Relaxed structures: SbMnO3

In SbMnO3, every Mn atom was replaced by Cr or Ni. Each began in the structure of SbMnO3, and the atoms and the lattice relaxed within its symmetry.

SbCrO3 (P4mm), spin-polarized, unstable to distortion according to a learned potential, relaxed in rev-vdW-DF2 (VASP):
{"group": "P4mm", "cell": {"a": 3.849, "c": 3.94}, "sites": [["Cr", "1b", 0.5, 0.5, 0.3602], ["O", "1b", 0.5, 0.5, 0.843], ["O", "2c", 0, 0.5, 0.2963], ["Sb", "1a", 0, 0, 0.9758]]}

SbNiO3 (P4mm), held on the lattice of SbMnO3, spin-polarized, relaxed in rev-vdW-DF2 (VASP):
{"group": "P4mm", "cell": {"a": 3.65, "c": 4.624}, "sites": [["Ni", "1b", 0.5, 0.5, 0.3966], ["O", "1b", 0.5, 0.5, 0.8206], ["O", "2c", 0, 0.5, 0.2828], ["Sb", "1a", 0, 0, 0.9886]]}
